Relaxed structures from a DFT study of Si on B's site in BN (F-43m)

They can include metastable forms and reference structures, such as a clean host or a free molecule. Learned potentials proposed many of the starting structures, and made any amorphous part.

A periodic cell (B63N64Si, charge -1), relaxed in DD-RSH-CAM:
128
Lattice="-7.2194 0 7.2194 0 7.2194 7.2194 -7.2194 7.2194 0" pbc="T T T"
B -0.01 1.812 1.802
B -9.055 7.21 1.85
B -5.415 7.222 1.806
B -7.228 5.381 1.859
N -2.71 2.709 2.704
N -4.513 4.513 2.706
N -6.318 6.312 2.712
N -8.13 8.123 2.71
B -1.809 1.808 3.61
B -3.61 3.614 3.611
B -5.409 5.422 3.615
B -7.221 7.219 3.611
N -4.515 2.709 4.508
N -6.319 4.516 4.508
N -2.709 4.515 4.511
N -8.128 6.316 4.507
N -4.515 6.322 4.508
N -9.93 8.121 4.508
N -6.322 8.121 4.505
N -8.126 9.921 4.506
B -3.611 1.808 5.412
B -7.242 1.872 5.383
B -5.414 3.619 5.414
B -7.223 5.416 5.412
B -3.617 5.426 5.416
B -12.591 7.21 5.385
B -9.028 7.219 5.412
B -5.41 7.221 5.41
B -7.22 9.022 5.411
B -9.025 10.821 5.416
B -7.22 12.618 5.403
B -1.495 6.921 5.728
N -6.316 2.728 6.306
N -8.129 4.517 6.309
N -4.519 4.513 6.312
N -9.931 6.316 6.31
N -6.322 6.318 6.311
N -2.744 6.277 6.347
N -11.728 8.123 6.308
N -8.127 8.12 6.312
N -4.514 8.121 6.306
N -9.932 9.922 6.312
N -6.316 9.919 6.312
N -8.12 11.692 6.318
Si -0.136 7.106 7.085
B -5.418 1.813 7.212
B -9.056 1.869 7.198
B -7.225 3.619 7.215
B -3.619 3.606 7.219
B -12.583 5.382 7.211
B -9.028 5.416 7.218
B -5.418 5.417 7.216
B -10.83 7.219 7.219
B -7.223 7.218 7.217
B -3.614 7.214 7.205
B -9.03 9.022 7.22
B -5.413 9.017 7.211
B -7.223 10.813 7.218
B -9.034 12.62 7.218
N -8.132 2.727 8.122
N -9.93 4.516 8.119
N -6.323 4.516 8.115
N -11.727 6.311 8.12
N -8.127 6.318 8.116
N -4.518 6.316 8.119
N -13.523 8.137 8.134
N -9.933 8.121 8.116
N -6.321 8.119 8.118
N -2.707 8.121 8.114
N -11.744 9.927 8.108
N -8.126 9.919 8.122
N -4.514 9.924 8.117
N -9.947 11.704 8.126
N -6.316 11.726 8.122
N -8.198 13.447 8.274
B -9.026 3.618 9.025
B -5.425 3.607 9.016
B -10.825 5.422 9.031
B -7.225 5.417 9.022
B -3.621 5.404 9.018
B -9.03 7.221 9.03
B -5.419 7.214 9.021
B -10.844 9.026 9.02
B -7.23 9.018 9.028
B -3.612 9.023 9.019
B -9.043 10.82 9.022
B -5.415 10.824 9.025
N -8.127 4.513 9.919
N -9.929 6.322 9.924
N -6.32 6.316 9.919
N -11.755 8.121 9.904
N -8.131 8.121 9.924
N -4.516 8.121 9.921
N -13.551 9.927 9.915
N -9.941 9.938 9.902
N -6.321 9.924 9.924
N -11.744 11.729 9.914
N -8.128 11.709 9.942
N -9.951 13.534 9.939
B -7.222 3.607 10.821
B -9.025 5.427 10.826
B -5.421 5.404 10.819
B -7.235 7.215 10.827
B -3.616 7.215 10.824
B -10.821 7.259 10.839
B -12.64 9.026 10.816
B -9.072 9.013 10.834
B -5.42 9.024 10.827
B -10.843 10.823 10.817
B -7.231 10.827 10.828
B -9.034 12.627 10.831
N -10.008 8.195 11.648
N -8.091 6.28 11.696
N -6.324 8.123 11.73
N -11.756 9.938 11.718
N -8.133 9.954 11.702
N -13.532 11.705 11.71
N -9.936 11.732 11.722
N -11.719 13.533 11.707
B -10.824 9.011 12.587
B -12.638 10.819 12.617
B -9.037 10.833 12.623
B -10.828 12.626 12.625
N -8.18 8.333 13.474
N -9.955 9.953 13.524
N -11.716 11.709 13.529
N -13.386 13.449 13.458
B -10.831 10.826 14.428
